Relaxed structures from a DFT study of interstitial Au in GeTe (R3m)

They can include metastable forms and reference structures, such as a clean host or a free molecule. Learned potentials proposed many of the starting structures, and made any amorphous part.

A periodic cell (AuGe25Te25, charge +2, net moment 1 μB), relaxed in DD-RSH-CAM:
51
Lattice="0 0 -10.8076 10.4285 6.0209 -3.6025 0 -12.0418 -3.6025" pbc="T T T"
Ge 8.406 1.925 -14.543
Ge 8.384 -4.77 -14.447
Te 2.097 -5.959 -13.009
Te 6.357 -5.995 -12.986
Te 0.109 -9.566 -12.941
Te 4.25 -2.417 -12.923
Te 8.447 -2.329 -12.869
Te 6.323 1.156 -12.944
Te 8.642 4.972 -12.604
Ge 4.029 -7.177 -11.052
Ge 2.009 -3.524 -10.974
Ge 0.016 -7.233 -10.854
Ge 6.314 -3.67 -10.936
Ge 8.336 -0.052 -10.902
Ge 4.189 -0.031 -10.928
Ge 6.298 3.62 -10.925
Ge 0.058 0.016 -10.781
Te 4.205 -4.789 -9.432
Te 8.443 -4.805 -9.369
Te 6.331 -1.25 -9.406
Te 4.241 2.433 -9.419
Te 8.429 2.458 -9.383
Te 2.156 -8.366 -9.35
Te 0.107 -4.751 -9.306
Te 2.213 -1.167 -9.34
Ge 8.362 4.81 -7.485
Ge 8.397 -2.545 -7.373
Ge 6.242 1.03 -7.447
Ge 0.016 -9.64 -7.292
Ge 5.883 -5.748 -7.336
Ge 4.187 -2.416 -7.252
Ge 2.137 1.218 -7.264
Ge 10.421 1.256 -7.335
Ge 2.041 -6.029 -7.23
Ge 0.076 -2.422 -7.241
Te 6.209 3.568 -6.227
Te 8.398 -0.01 -5.83
Te 0.046 -7.175 -5.718
Te 4.176 -7.167 -5.739
Te 2.22 -3.586 -5.664
Te 6.381 -3.576 -5.703
Te 4.276 0.006 -5.747
Te 0.134 0.062 -5.678
Au 7.373 4.243 -3.97
Ge 2.083 -8.425 -3.721
Ge 4.138 -4.824 -3.698
Ge 2.104 -1.211 -3.688
Ge 4.166 2.389 -3.666
Ge 6.24 -1.262 -3.628
Te 0.074 -2.352 -2.163
Te 2.178 1.242 -2.137

A periodic cell (AuGe25Te25, charge +1), relaxed in DD-RSH-CAM:
51
Lattice="0 0 -10.8076 10.4285 6.0209 -3.6025 0 -12.0418 -3.6025" pbc="T T T"
Ge 8.318 -4.851 -14.459
Ge 10.369 -1.231 -14.408
Ge 8.394 2.373 -14.422
Te 2.055 -6.021 -12.997
Te 4.198 -2.482 -12.963
Te 6.304 1.22 -12.95
Te 0.028 -9.608 -12.926
Te 6.303 -6.039 -12.94
Te 8.352 -2.396 -12.897
Te 8.433 4.852 -12.876
Ge 4.127 -0.198 -11.006
Ge 6.246 3.588 -11.044
Ge 3.793 -6.944 -10.908
Ge 6.261 -3.758 -10.913
Ge 10.391 -3.633 -10.877
Ge 8.287 0.015 -10.892
Ge 10.404 3.579 -10.855
Ge 2.074 -3.634 -10.822
Te 4.08 2.337 -9.799
Te 6.257 -1.256 -9.394
Te 10.393 -1.169 -9.359
Te 2.065 -8.393 -9.302
Te 8.4 -4.784 -9.291
Te 2.135 -1.217 -9.322
Te 8.365 2.43 -9.337
Te 0.091 -4.818 -9.244
Te 4.24 -4.779 -9.234
Au 5.216 3.002 -7.525
Ge 2.023 -6.048 -7.262
Ge 6.327 0.72 -7.311
Ge 10.321 1.254 -7.313
Ge 6.269 -5.987 -7.216
Ge 4.138 -2.471 -7.202
Ge 8.335 -2.433 -7.222
Ge 2.062 1.173 -7.23
Ge 8.346 4.799 -7.132
Te 4.223 -7.217 -5.745
Te 2.117 -3.634 -5.692
Te 4.209 -0.055 -5.702
Te 0.052 0.013 -5.71
Te 6.317 -3.556 -5.642
Te 8.424 0.017 -5.636
Te 6.493 3.731 -5.349
Ge 1.909 -8.397 -3.801
Ge 4.175 -4.902 -3.687
Ge 2.067 -1.254 -3.673
Ge 6.218 -1.273 -3.66
Ge 4.185 2.398 -3.674
Te 2.108 1.2 -2.155
Te 0.074 -2.4 -2.087
Ge 0.022 -0.006 -0.047

A periodic cell (AuGe25Te25, charge +3), relaxed in DD-RSH-CAM:
51
Lattice="0 0 -10.8076 10.4285 6.0209 -3.6025 0 -12.0418 -3.6025" pbc="T T T"
Ge 8.359 1.911 -14.54
Ge 8.382 -4.782 -14.433
Te 2.104 -5.957 -13.021
Te 6.364 -6.003 -12.984
Te 0.121 -9.556 -12.95
Te 4.256 -2.426 -12.91
Te 8.45 -2.331 -12.854
Te 6.31 1.142 -12.945
Te 8.665 4.98 -12.623
Ge 4.024 -7.183 -11.062
Ge 2.002 -3.504 -10.99
Ge 6.332 -3.667 -10.939
Ge 8.335 -0.056 -10.901
Ge 4.19 -0.034 -10.941
Ge 6.293 3.619 -10.93
Ge 0 -7.234 -10.841
Ge 0.079 0.026 -10.788
Te 4.229 -4.789 -9.429
Te 8.459 -4.798 -9.366
Te 2.228 -1.161 -9.351
Te 6.336 -1.246 -9.417
Te 4.247 2.438 -9.441
Te 8.427 2.468 -9.381
Te 2.157 -8.347 -9.343
Te 0.085 -4.716 -9.337
Ge 6.235 1.027 -7.453
Ge 8.363 4.808 -7.485
Ge 8.411 -2.561 -7.391
Ge 0.024 -9.636 -7.294
Ge 5.842 -5.78 -7.328
Ge 2.018 -6.032 -7.218
Ge 0.067 -2.422 -7.224
Ge 4.179 -2.43 -7.241
Ge 2.133 1.218 -7.236
Te 6.213 3.568 -6.226
Te 8.41 0.01 -5.832
Te 0.038 -7.163 -5.705
Te 4.153 -7.17 -5.736
Te 6.399 -3.61 -5.737
Te 4.29 -0.002 -5.737
Te 2.221 -3.582 -5.649
Te 0.137 0.065 -5.649
Au 7.381 4.252 -3.975
Ge 2.081 -8.425 -3.732
Ge 0.003 -4.753 -3.74
Ge 4.135 -4.824 -3.695
Ge 2.113 -1.208 -3.686
Ge 4.149 2.378 -3.664
Ge 6.224 -1.277 -3.616
Te 0.089 -2.342 -2.158
Te 2.179 1.242 -2.133
